Tetragonal CrCo4 from first principles

The starting structure is a calculated one from the Alexandria database (agm003193434).

How was it computed?
PBEsol: plane-wave DFT (VASP), gave the structure
MACE-MPA-0: machine-learned potential, relaxed for itself
WC: all-electron DFT with the Wu-Cohen GGA (FLEUR), at the PBEsol geometry

Computing times, on virtual CPUs of a shared Intel Xeon server
Method | k-points | One run
PBEsol (VASP) | 12×12×12 | not given
WC (FLEUR) | 12×12×12 | 27 min on 4 CPUs
r2SCAN (GPAW) | 12×12×12 | not given
rMS-RPBEl (VASP) | 12×12×12 | not given
MACE-MPA-0 | n/a | under 1 s on 1 CPU
PBEsol+DMFT (w2dynamics) | 12×12×12 | not given
One run is the wall time to compute the 5-atom cell from scratch, at fixed geometry with those k-points, plus any analysis of its bands, orbitals and charges, which differs between methods. DMFT's k-points and times are for primitive cells, which can have fewer atoms, and one run covers its bands and all the iterations of its loop.

The density of states is a broadened average over interpolated bands, and can be 20% or more from the value at the Fermi level itself. The spins were started parallel, and another order may lie lower. A review of the runs doubts the density of states from WC (FLEUR), as the run may have ended in a false, metastable or unconverged electronic or spin state.

Where are the atoms?
The crystal is tetragonal (I4/m). Its primitive cell in POSCAR format:
CrCo4
1.0
-2.7329 2.7329 1.717
2.7329 -2.7329 1.717
2.7329 2.7329 -1.717
Cr Co
1 4
Direct
0 0 0
0.1994 0.4002 0.5996
0.8006 0.5998 0.4004
0.5998 0.1994 0.7992
0.4002 0.8006 0.2008

What does the calculation predict?
Property | Method and value
Formation energy (eV/atom) | MACE-MPA-0 gives 0.060
Volume per atom (Å³) | MACE-MPA-0 gives 10.80
Bulk modulus (GPa) | MACE-MPA-0 gives 217
Density of states at E_F (states/eV per atom) | WC gives 1.86

Dynamical mean-field theory (PBEsol+DMFT in w2dynamics; U = 7.3 eV and J = 0.88 eV on Co d; U = 4.5 eV and J = 0.7 eV on Cr d) describes the paramagnet at 600 K. Such results depend on U and J. The paramagnet is a Fermi liquid. It has a mass enhancement of 1.7 and no large unscreened d moment.

What is known of its stability?
At 0 K, MACE-MPA-0 finds no imaginary vibration in a supercell of 40 atoms. In PBEsol it is unstable against its elements.